Relaxed structures: AuC6

In AuC6, every Au atom was replaced by Cu or Ag. Each began in the structure of AuC6, and the atoms and the lattice relaxed within its symmetry.

AuC6 (P6/mmm), unstable to distortion according to a learned potential, relaxed in PBEsol:
{"group": "P6/mmm", "cell": {"a": 4.253, "c": 5.483}, "sites": [["Au", "1a", 0, 0, 0], ["C", "6k", 0, 0.3338, 0.5]]}

CuC6 (P6/mmm), unstable to distortion according to a learned potential, relaxed in PBEsol (doubtful):
{"group": "P6/mmm", "cell": {"a": 4.328, "c": 3.727}, "sites": [["C", "6k", 0, 0.3357, 0.5], ["Cu", "1a", 0, 0, 0]]}

AgC6 (P6/mmm), unstable to distortion according to a learned potential, relaxed in PBEsol (doubtful):
{"group": "P6/mmm", "cell": {"a": 4.246, "c": 6.042}, "sites": [["Ag", "1a", 0, 0, 0], ["C", "6k", 0, 0.3335, 0.5]]}

CuC6 (P6/mmm), held on the lattice of AuC6, relaxed in PBEsol:
{"group": "P6/mmm", "cell": {"a": 4.253, "c": 5.482}, "sites": [["C", "6k", 0, 0.3335, 0.5], ["Cu", "1a", 0, 0, 0]]}
